Relaxed structures: NaLiSb2Se4

Films of NaLiSb2Se4 with (010) faces were cut to different thicknesses. Each has the bulk's composition, and bare surfaces. Indices refer to the conventional cell of the ordered crystal (Cm). On the tetragonal axes of the simpler crystal in which Na and Li aren't told apart, (010) is of the type {110}. The in-plane lattice was held at the bulk's, and all atoms relaxed.

The (010) surface of NaLiSb2Se4 (Cm), 5.7 Å film, relaxed in PBEsol (VASP):
16
Lattice="11.7543 0.0077 0 -0.185 5.7678 0 0 0 15.8661" pbc="T T F"
Se 0.174 0.074 6.306
Se 5.775 5.722 6.377
Sb 8.46 0.104 6.634
Sb 2.681 0.182 6.582
Se 8.589 2.888 6.634
Na 11.629 2.963 6.614
Se 2.979 2.918 6.688
Li 5.721 3.021 6.909
Li 5.814 0.137 8.957
Se 3.071 0.034 9.178
Sb 8.368 2.988 9.232
Se 8.497 5.772 9.232
Na 11.722 0.079 9.252
Sb 2.588 3.066 9.284
Se 5.868 2.838 9.489
Se 0.081 2.958 9.56

The (010) surface of NaLiSb2Se4 (Cm), 8.6 Å film, relaxed in PBEsol (VASP):
24
Lattice="11.7543 0.0077 0 -0.185 5.7678 0 0 0 18.7322" pbc="T T F"
Se 0.139 0.114 6.304
Na 11.629 2.996 6.454
Sb 8.357 0.235 6.627
Sb 2.623 0.3 6.587
Se 8.583 2.817 6.564
Se 3.013 2.862 6.582
Se 5.695 5.717 6.594
Li 5.735 2.939 6.819
Na 0.057 0.034 9.366
Li 5.873 0.018 9.366
Se 8.874 0.033 9.366
Se 3.13 0.074 9.366
Se 5.883 2.806 9.366
Se 0.059 2.915 9.366
Sb 2.605 3.033 9.366
Sb 8.427 2.969 9.366
Li 5.735 2.939 11.913
Sb 8.357 0.235 12.105
Sb 2.623 0.3 12.145
Se 3.013 2.862 12.15
Se 5.695 5.717 12.138
Se 8.583 2.817 12.168
Na 11.629 2.996 12.279
Se 0.139 0.114 12.429

The (010) surface of NaLiSb2Se4 (Cm), 11.5 Å film, relaxed in PBEsol (VASP):
32
Lattice="11.7543 0.0077 0 -0.185 5.7678 0 0 0 21.5983" pbc="T T F"
Se 0.166 0.089 6.245
Na 11.596 2.975 6.409
Sb 2.658 0.206 6.548
Sb 8.402 0.142 6.616
Se 2.995 2.919 6.577
Se 8.522 2.906 6.583
Se 5.726 5.736 6.555
Li 5.707 2.985 6.902
Se 3.083 0.034 9.181
Se 8.806 0.026 9.224
Sb 8.387 3.006 9.217
Sb 2.581 3.056 9.19
Na 0.029 0.05 9.294
Li 5.869 0.047 9.314
Se 0.052 2.934 9.303
Se 5.869 2.861 9.491
Se 5.776 5.745 12.108
Se 0.144 0.05 12.295
Na -0.064 2.934 12.304
Li 5.776 2.931 12.284
Sb 8.479 0.122 12.382
Sb 2.673 0.172 12.409
Se 2.991 2.918 12.417
Se 8.714 2.91 12.374
Li 5.799 0.101 14.697
Se 3.087 0.035 15.022
Se 8.615 0.022 15.015
Se 5.818 2.852 15.043
Sb 8.309 3.026 14.982
Sb 2.566 3.09 15.05
Na 11.688 0.091 15.19
Se 0.074 2.973 15.354

The (010) surface of NaLiSb2Se4 (Cm), 14.3 Å film, relaxed in PBEsol (VASP):
40
Lattice="11.7543 0.0077 0 -0.185 5.7678 0 0 0 24.4644" pbc="T T F"
Se 0.17 0.121 6.236
Na 11.62 3.004 6.4
Sb 2.654 0.28 6.58
Se 3.025 2.902 6.603
Se 8.546 2.866 6.607
Se 5.698 5.729 6.617
Sb 8.365 0.217 6.652
Li 5.723 2.963 6.927
Na 0.02 0.042 9.254
Se 8.814 0.036 9.326
Se 3.102 0.062 9.296
Se 0.049 2.925 9.293
Sb 2.584 3.048 9.289
Sb 8.394 2.993 9.321
Li 5.853 0.041 9.383
Se 5.866 2.837 9.508
Se 0.086 0.062 12.232
Sb 2.599 0.24 12.232
Sb 8.383 0.194 12.232
Se 3.013 2.829 12.232
Se 8.705 2.8 12.232
Na -0.077 2.943 12.232
Li 5.772 2.882 12.232
Se 5.697 5.724 12.232
Se 5.866 2.837 14.957
Li 5.853 0.041 15.082
Se 8.814 0.036 15.139
Sb 8.394 2.993 15.144
Na 0.02 0.042 15.21
Se 3.102 0.062 15.169
Se 0.049 2.925 15.171
Sb 2.584 3.048 15.175
Li 5.723 2.963 17.537
Sb 8.365 0.217 17.812
Se 5.698 5.729 17.847
Sb 2.654 0.28 17.884
Se 3.025 2.902 17.861
Se 8.546 2.866 17.858
Na 11.62 3.004 18.065
Se 0.17 0.121 18.229
